Monoclinic Ce2CuAgO2S2 from first principles

Ce2CuAgO2S2 was modelled from CeCuOS (P4/nmm) by making a 2 + 2 superlattice of Cu and Ag (100) planes.

VASP relaxed the cell in PBEsol, with PBE PAW potentials (O, S, Cu, Ag, Ce), a 520 eV cutoff, Gaussian smearing of 0.1 eV. That geometry also served for r2SCAN (VASP). A copy was also relaxed with the machine-learned potential MACE-MPA-0.

Computing times, on virtual CPUs of a shared Intel Xeon server
Method | k-points | One run
PBEsol (VASP) | 9×4×4 | 6.7 min on 16 CPUs
r2SCAN (VASP) | 9×4×4 | 25 min on 16 CPUs
HSE06 (VASP) | 5×3×2 | 2.9 h on 16 CPUs
MACE-MPA-0 | n/a | under 1 s on 1 CPU
One run is the wall time to compute the 16-atom cell from scratch, at fixed geometry with those k-points, plus any analysis of its bands, orbitals and charges, which differs between methods.

The formation energy's elemental references include the S8 molecule. Bulk Ce2CuAgO2S2 (2 + 2 superlattice) was computed with parallel spins. At its relaxed geometry under PBEsol, one antiparallel start ends about 20 meV per magnetic atom higher, and no other order was tried.

Property | Method and value
Formation energy (eV/atom) | PBEsol gives −1.955, MACE-MPA-0 gives −1.995
Spin moment per atom (μB) | PBEsol gives 0.19, r2SCAN gives 0.22
Volume per atom (Å³) | PBEsol gives 16.26, MACE-MPA-0 gives 17.24
Bulk modulus (GPa) | MACE-MPA-0 gives 84

It has no band gap in PBEsol.

At 0 K, MACE-MPA-0 finds a vibration that is very soft or unstable.

data_Ce2CuAgO2S2
_symmetry_space_group_name_H-M 'P21/m'
_symmetry_Int_Tables_number 11
_cell_length_a 7.738
_cell_length_b 3.811
_cell_length_c 8.853
_cell_angle_alpha 90
_cell_angle_beta 94.78
_cell_angle_gamma 90
loop_
_atom_site_label
_atom_site_fract_x
_atom_site_fract_y
_atom_site_fract_z
O1 0.3754 0.25 0.4973
O2 0.1257 0.75 0.4916
S1 0.602 0.25 0.201
S2 0.0855 0.25 0.193
Ag1 0.6589 0.75 0.0076
Cu1 0.0915 0.75 0.0467
Ce1 0.3651 0.75 0.3524
Ce2 0.1422 0.25 0.6411